Relaxed structures: CaMg2Bi2

In CaMg2Bi2, one Bi atom in 12 was replaced by Sn or Sb. All runs used one cell of 30 atoms, in which the atoms and the lattice relaxed.

Sn substituting for Bi in CaMg2Bi2 (P-3m1), 1 in 12, relaxed in r2SCAN (VASP):
{"group": "P31m", "cell": {"a": 8.214, "c": 15.372}, "sites": [["Bi", "1a", 0, 0, 0.3779], ["Bi", "2b", "1/3", "2/3", 0.3789], ["Bi", "2b", "1/3", "2/3", 0.8782], ["Bi", "3c", 0, 0.6651, 0.1205], ["Bi", "3c", 0, 0.6669, 0.6211], ["Ca", "3c", 0, 0.3275, 0.997], ["Ca", "3c", 0, 0.3323, 0.5009], ["Mg", "1a", 0, 0, 0.1843], ["Mg", "1a", 0, 0, 0.6908], ["Mg", "2b", "1/3", "2/3", 0.1852], ["Mg", "2b", "1/3", "2/3", 0.6861], ["Mg", "3c", 0, 0.6663, 0.314], ["Mg", "3c", 0, 0.6757, 0.8165], ["Sn", "1a", 0, 0, 0.8801]]}

Sn substituting for Bi in CaMg2Bi2 (P-3m1), 1 in 12, relaxed in PBEsol (VASP):
{"group": "P31m", "cell": {"a": 8.189, "c": 15.144}, "sites": [["Bi", "1a", 0, 0, 0.3802], ["Bi", "2b", "1/3", "2/3", 0.3816], ["Bi", "2b", "1/3", "2/3", 0.8809], ["Bi", "3c", 0, 0.6647, 0.1175], ["Bi", "3c", 0, 0.667, 0.6186], ["Ca", "3c", 0, 0.3279, 0.9967], ["Ca", "3c", 0, 0.3322, 0.5009], ["Mg", "1a", 0, 0, 0.1833], ["Mg", "1a", 0, 0, 0.6907], ["Mg", "2b", "1/3", "2/3", 0.1849], ["Mg", "2b", "1/3", "2/3", 0.6858], ["Mg", "3c", 0, 0.6663, 0.3142], ["Mg", "3c", 0, 0.6761, 0.8174], ["Sn", "1a", 0, 0, 0.8831]]}

Sn substituting for Bi in CaMg2Bi2 (P-3m1), 1 in 12, relaxed in LDA (SIESTA):
{"group": "P31m", "cell": {"a": 8.131, "c": 14.954}, "sites": [["Bi", "1a", 0, 0, 0.6182], ["Bi", "2b", "1/3", "2/3", 0.1175], ["Bi", "2b", "1/3", "2/3", 0.6167], ["Bi", "3c", 0, 0.333, 0.3829], ["Bi", "3c", 0, 0.3352, 0.8844], ["Ca", "3c", 0, 0.6678, 0.4989], ["Ca", "3c", 0, 0.6723, 0.0036], ["Mg", "1a", 0, 0, 0.3093], ["Mg", "1a", 0, 0, 0.8168], ["Mg", "2b", "1/3", "2/3", 0.3141], ["Mg", "2b", "1/3", "2/3", 0.8153], ["Mg", "3c", 0, 0.3237, 0.1823], ["Mg", "3c", 0, 0.3337, 0.6856], ["Sn", "1a", 0, 0, 0.1156]]}

Sb substituting for Bi in CaMg2Bi2 (P-3m1), 1 in 12, relaxed in r2SCAN (VASP):
{"group": "P31m", "cell": {"a": 8.208, "c": 15.387}, "sites": [["Bi", "1a", 0, 0, 0.6213], ["Bi", "2b", "1/3", "2/3", 0.121], ["Bi", "2b", "1/3", "2/3", 0.6214], ["Bi", "3c", 0, 0.333, 0.378], ["Bi", "3c", 0, 0.3339, 0.8791], ["Ca", "3c", 0, 0.6666, 0.4997], ["Ca", "3c", 0, 0.6706, 0.0009], ["Mg", "1a", 0, 0, 0.3134], ["Mg", "1a", 0, 0, 0.8142], ["Mg", "2b", "1/3", "2/3", 0.3135], ["Mg", "2b", "1/3", "2/3", 0.8145], ["Mg", "3c", 0, 0.3304, 0.1849], ["Mg", "3c", 0, 0.3332, 0.6861], ["Sb", "1a", 0, 0, 0.1237]]}

Sb substituting for Bi in CaMg2Bi2 (P-3m1), 1 in 12, relaxed in PBEsol (VASP):
{"group": "P31m", "cell": {"a": 8.184, "c": 15.169}, "sites": [["Bi", "1a", 0, 0, 0.3813], ["Bi", "2b", "1/3", "2/3", 0.3812], ["Bi", "2b", "1/3", "2/3", 0.8817], ["Bi", "3c", 0, 0.6657, 0.1182], ["Bi", "3c", 0, 0.667, 0.6194], ["Ca", "3c", 0, 0.3287, 0.999], ["Ca", "3c", 0, 0.3335, 0.5003], ["Mg", "1a", 0, 0, 0.1853], ["Mg", "1a", 0, 0, 0.6863], ["Mg", "2b", "1/3", "2/3", 0.1851], ["Mg", "2b", "1/3", "2/3", 0.6862], ["Mg", "3c", 0, 0.6668, 0.3142], ["Mg", "3c", 0, 0.6697, 0.8155], ["Sb", "1a", 0, 0, 0.8787]]}

Sb substituting for Bi in CaMg2Bi2 (P-3m1), 1 in 12, relaxed in LDA (SIESTA):
{"group": "P31m", "cell": {"a": 8.128, "c": 14.978}, "sites": [["Bi", "1a", 0, 0, 0.6171], ["Bi", "2b", "1/3", "2/3", 0.1166], ["Bi", "2b", "1/3", "2/3", 0.6171], ["Bi", "3c", 0, 0.333, 0.3822], ["Bi", "3c", 0, 0.3342, 0.8835], ["Ca", "3c", 0, 0.6666, 0.4996], ["Ca", "3c", 0, 0.6712, 0.0011], ["Mg", "1a", 0, 0, 0.3138], ["Mg", "1a", 0, 0, 0.815], ["Mg", "2b", "1/3", "2/3", 0.3139], ["Mg", "2b", "1/3", "2/3", 0.815], ["Mg", "3c", 0, 0.3301, 0.1842], ["Mg", "3c", 0, 0.3332, 0.6856], ["Sb", "1a", 0, 0, 0.12]]}
